Computed properties of Mn5RuFe4 (P4/mmm)

Mn5RuFe4 was built from Ti5RuFe4 (P4/mmm) by replacing Ti by Mn.

Method
Structure relaxed by PBEsol in the program VASP. Relaxed separately: the machine-learned potential SevenNet-l3i5.

Computing times, on virtual CPUs of a shared Intel Xeon server
Method | k-points | One run
PBEsol (VASP) | 11×11×2 | not given
r2SCAN (Quantum ESPRESSO) | 11×11×2 | 57 min on 16 CPUs
SevenNet-l3i5 | n/a | 1.1 s on 1 CPU
One run is the wall time to compute the 10-atom cell from scratch, at fixed geometry with those k-points, plus any analysis of its bands, orbitals and charges, which differs between methods.

The formation energy's elemental references include antiferromagnetic fcc Mn. The density of states is a broadened average over interpolated bands, and can be 20% or more from the value at the Fermi level itself. The spins were started parallel, and another order may lie lower.

Structure
The crystal is tetragonal (P4/mmm). Its primitive cell in POSCAR format:
Mn5RuFe4
1.0
1.9792 0 1.9792
1.9792 0 -1.9792
0 14.1296 0
Mn Fe Ru
5 4 1
Direct
0 0 0
0 0 0.1933
0 0 0.8067
0 0 0.3882
0 0 0.6118
0.5 0.5 0.0964
0.5 0.5 0.9036
0.5 0.5 0.2897
0.5 0.5 0.7103
0.5 0.5 0.5

Properties
Property | PBEsol | SevenNet-l3i5
Formation energy (eV/atom) | 0.091 | 0.051
Spin moment per atom (μB) | 1.49 | n/a
Volume per atom (Å³) | 11.07 | 11.20
Bulk modulus (GPa) | n/a | 184
Density of states at E_F (states/eV per atom) | 1.15 | n/a

It has no band gap in PBEsol, and the states at the Fermi level are mainly Mn d and Fe d. LDA in the program GPAW has no result, as it didn't converge within the allowed steps.

Stability
At 0 K, SevenNet-l3i5 finds it unstable, with imaginary vibration in a supercell of 40 atoms (down to 98i cm⁻¹). In PBEsol it is unstable against its elements.